Relaxed structures: La2FeZnO6

One point defect at a time was put into La2FeZnO6: O vacancy; Fe-on-Zn antisite; Fe-on-La antisite. The perfect cell has 40 atoms. Its lattice was held, and the atoms relaxed.

La2FeZnO6 (R-3), spin-polarized, relaxed in r2SCAN+rVV10:
{"group": "R-3", "cell": {"a": 5.551, "c": 13.271}, "sites": [["Fe", "3b", 0, 0, 0.5], ["La", "6c", 0, 0, 0.2503], ["O", "18f", 0.0117, 0.5692, 0.2487], ["Zn", "3a", 0, 0, 0]]}

A neutral O vacancy in La2FeZnO6 (R-3), 40-atom cell, spin-polarized, relaxed in r2SCAN:
39
Lattice="-5.5695 3.2156 -4.4392 5.5695 3.2156 -4.4392 0 -6.4311 -4.4392" pbc="T T T"
Fe -2.744 -1.577 -11.109
La 0.117 0.01 -10.206
O -1.173 -2.023 -10.02
O -1.182 2.049 -10.014
O 1.677 -2.417 -9.736
Zn 0.005 -3.181 -8.875
Zn -2.788 1.608 -8.852
Zn 2.726 1.561 -8.856
Zn 0.002 6.411 -8.882
O 1.067 0.794 -8.068
La -2.704 -1.706 -7.915
O 4.07 0.38 -7.925
La 0.005 3.162 -7.901
O 3.915 -3.63 -7.783
O -2.378 3.29 -7.818
O -5.107 -1.595 -7.73
O 1.207 5.21 -7.739
La 2.71 -1.59 -7.645
O -1.628 0.375 -7.451
O -0.033 -1.689 -7.279
Fe 0.016 0.053 -6.69
O -2.869 -2.986 -5.878
O -0.194 1.609 -5.766
O -1.171 -5.287 -5.639
O 1.423 -0.389 -5.588
O 5.114 1.549 -5.567
La -2.79 1.635 -5.605
O -3.96 3.716 -5.606
O 2.419 -3.234 -5.522
O -4.011 -0.382 -5.481
La 0.026 -3.301 -5.425
La 2.756 1.735 -5.431
O -1.641 2.452 -3.609
O 1.148 -2.029 -3.31
O 1.235 2.116 -3.315
O -2.444 -0.171 -3.185
La 0.007 0.074 -3.174
Fe -2.744 1.621 -2.251
Fe 0.013 -3.209 -2.231

A neutral O vacancy in La2FeZnO6 (R-3), 40-atom cell, spin-polarized, relaxed in PBEsol (doubtful):
39
Lattice="-5.5037 3.1775 -4.3526 5.5037 3.1775 -4.3526 0 -6.3551 -4.3526" pbc="T T T"
La 0.118 0.036 -9.963
O -1.19 -1.963 -9.899
O -1.138 2.07 -9.816
O 1.629 -2.428 -9.564
Zn 0.003 -3.134 -8.705
Zn -2.753 1.581 -8.67
Zn 2.726 1.554 -8.691
Zn -0.002 6.326 -8.705
O 1.091 0.827 -7.86
La -2.67 -1.663 -7.782
O 4.048 0.351 -7.678
La 0.001 3.125 -7.728
O 3.823 -3.632 -7.636
O -2.377 3.284 -7.622
O 1.169 5.186 -7.599
La 2.643 -1.583 -7.481
O -5.071 -1.542 -7.534
O -1.614 0.417 -7.371
O -0.028 -1.679 -7.17
Fe 2.78 -4.732 -6.545
Fe -0.007 0.026 -6.519
O -2.793 -2.948 -5.724
O -0.207 1.556 -5.581
O -1.142 -5.275 -5.518
O 2.408 -3.215 -5.475
O 1.463 -0.42 -5.455
O 5.081 1.504 -5.525
La -2.755 1.606 -5.485
O -3.853 3.722 -5.483
O -4.046 -0.371 -5.419
La 0.007 -3.272 -5.309
La 2.719 1.681 -5.334
O -1.613 2.476 -3.544
O 1.084 -2.076 -3.26
O -2.391 -0.117 -3.23
La 0.022 0.059 -3.159
O 1.263 2.065 -3.197
Fe 0 -3.182 -2.186
Fe -2.707 1.604 -2.208

A neutral O vacancy in La2FeZnO6 (R-3), 40-atom cell, spin-polarized, relaxed in r2SCAN+rVV10:
39
Lattice="-5.5505 3.2046 -4.4235 5.5505 3.2046 -4.4235 0 -6.4092 -4.4235" pbc="T T T"
Fe -2.734 -1.573 -11.072
La 0.11 0.012 -10.156
O -1.166 -2.03 -9.998
O -1.183 2.048 -9.98
O 1.664 -2.425 -9.717
Zn 0.001 6.39 -8.851
Zn 0.005 -3.171 -8.842
Zn -2.775 1.6 -8.821
Zn 2.725 1.563 -8.83
O 1.076 0.808 -8.015
La -2.704 -1.696 -7.883
O 4.059 0.393 -7.897
La 0.003 3.158 -7.858
O 3.905 -3.624 -7.758
O -2.38 3.279 -7.796
O -5.099 -1.592 -7.701
O 1.204 5.198 -7.715
La 2.71 -1.585 -7.635
O -1.617 0.383 -7.439
O -0.029 -1.681 -7.277
Fe 0.013 0.049 -6.663
Fe -5.536 0.007 -6.646
O -2.871 -2.984 -5.844
O -0.203 1.588 -5.719
O -1.176 -5.266 -5.606
O 1.407 -0.408 -5.557
La -2.784 1.63 -5.579
O -3.95 3.711 -5.584
O 2.422 -3.226 -5.501
O -3.992 -0.39 -5.466
O 5.103 1.546 -5.546
La 0.031 -3.286 -5.416
La 2.747 1.716 -5.425
O -1.633 2.458 -3.586
O 1.154 -2.03 -3.297
O 1.231 2.117 -3.299
O -2.429 -0.158 -3.184
La 0.013 0.073 -3.174
Fe -2.735 1.615 -2.243

A neutral Fe-on-Zn antisite in La2FeZnO6 (R-3), 40-atom cell, spin-polarized, relaxed in PBEsol (doubtful):
{"group": "R-3", "cell": {"a": 11.007, "c": 13.058}, "sites": [["Fe", "3a", 0, 0, 0], ["Fe", "3b", 0, 0, 0.5], ["Fe", "9d", 0, 0.5, 0.5], ["La", "6c", 0, 0, 0.2559], ["La", "18f", 0.0036, 0.502, 0.7506], ["O", "18f", 0.0029, 0.2826, 0.758], ["O", "18f", 0.0134, 0.7872, 0.7471], ["O", "18f", 0.0426, 0.8845, 0.4189], ["O", "18f", 0.0635, 0.1707, 0.916], ["Zn", "9e", 0, 0.5, 0]]}

A neutral Fe-on-Zn antisite in La2FeZnO6 (R-3), 40-atom cell, spin-polarized, relaxed in r2SCAN+rVV10:
{"group": "R-3", "cell": {"a": 11.101, "c": 13.271}, "sites": [["Fe", "3a", 0, 0, 0], ["Fe", "3b", 0, 0, 0.5], ["Fe", "9d", 0, 0.5, 0.5], ["La", "6c", 0, 0, 0.2543], ["La", "18f", 0.001, 0.5009, 0.2486], ["O", "18f", 0.0024, 0.2837, 0.756], ["O", "18f", 0.0103, 0.7873, 0.748], ["O", "18f", 0.0464, 0.8834, 0.4173], ["O", "18f", 0.0531, 0.1643, 0.9178], ["Zn", "9e", 0, 0.5, 0]]}

A neutral Fe-on-La antisite in La2FeZnO6 (R-3), 40-atom cell, spin-polarized, relaxed in r2SCAN:
{"group": "R3", "cell": {"a": 11.139, "c": 13.318}, "sites": [["Fe", "3a", 0, 0, 0.4934], ["Fe", "3a", 0, 0, 0.7026], ["Fe", "9b", 0.0075, 0.5016, 0.5018], ["La", "3a", 0, 0, 0.2537], ["La", "9b", 0.0039, 0.4999, 0.7544], ["La", "9b", 0.1639, 0.3371, 0.5841], ["O", "9b", 0.0022, 0.2863, 0.7638], ["O", "9b", 0.0086, 0.8291, 0.7441], ["O", "9b", 0.0434, 0.8775, 0.4147], ["O", "9b", 0.0467, 0.6742, 0.9035], ["O", "9b", 0.0632, 0.1862, 0.93], ["O", "9b", 0.1177, 0.4508, 0.9201], ["O", "9b", 0.1577, 0.0416, 0.5813], ["O", "9b", 0.1845, 0.1198, 0.0847], ["Zn", "3a", 0, 0, 0.9935], ["Zn", "9b", 0.1695, 0.8273, 0.3364]]}

A neutral Fe-on-La antisite in La2FeZnO6 (R-3), 40-atom cell, spin-polarized, relaxed in PBEsol (doubtful):
{"group": "R3", "cell": {"a": 11.007, "c": 13.058}, "sites": [["Fe", "3a", 0, 0, 0.4972], ["Fe", "3a", 0, 0, 0.704], ["Fe", "9b", 0.0083, 0.5009, 0.5003], ["La", "3a", 0, 0, 0.2515], ["La", "9b", 0.0014, 0.4996, 0.7524], ["La", "9b", 0.165, 0.336, 0.585], ["O", "9b", 0.0154, 0.8262, 0.7514], ["O", "9b", 0.0451, 0.8859, 0.4164], ["O", "9b", 0.0468, 0.6703, 0.9077], ["O", "9b", 0.0485, 0.3809, 0.4277], ["O", "9b", 0.0625, 0.1882, 0.9291], ["O", "9b", 0.1211, 0.4464, 0.9155], ["O", "9b", 0.1544, 0.0441, 0.5814], ["O", "9b", 0.1865, 0.1226, 0.0828], ["Zn", "3a", 0, 0, 0.9897], ["Zn", "9b", 0.1664, 0.8261, 0.3363]]}

A neutral Fe-on-La antisite in La2FeZnO6 (R-3), 40-atom cell, spin-polarized, relaxed in r2SCAN+rVV10:
{"group": "R3", "cell": {"a": 11.101, "c": 13.271}, "sites": [["Fe", "3a", 0, 0, 0.4937], ["Fe", "3a", 0, 0, 0.703], ["Fe", "9b", 0.0072, 0.5017, 0.5018], ["La", "3a", 0, 0, 0.253], ["La", "9b", 0.0034, 0.4995, 0.7542], ["La", "9b", 0.1644, 0.3379, 0.5837], ["O", "9b", 0.0026, 0.286, 0.7632], ["O", "9b", 0.0079, 0.8283, 0.7447], ["O", "9b", 0.0443, 0.8782, 0.4149], ["O", "9b", 0.047, 0.6734, 0.904], ["O", "9b", 0.0639, 0.1857, 0.9297], ["O", "9b", 0.1172, 0.45, 0.9202], ["O", "9b", 0.1578, 0.0418, 0.5814], ["O", "9b", 0.1835, 0.1191, 0.0849], ["Zn", "3a", 0, 0, 0.9939], ["Zn", "9b", 0.1692, 0.8271, 0.3362]]}
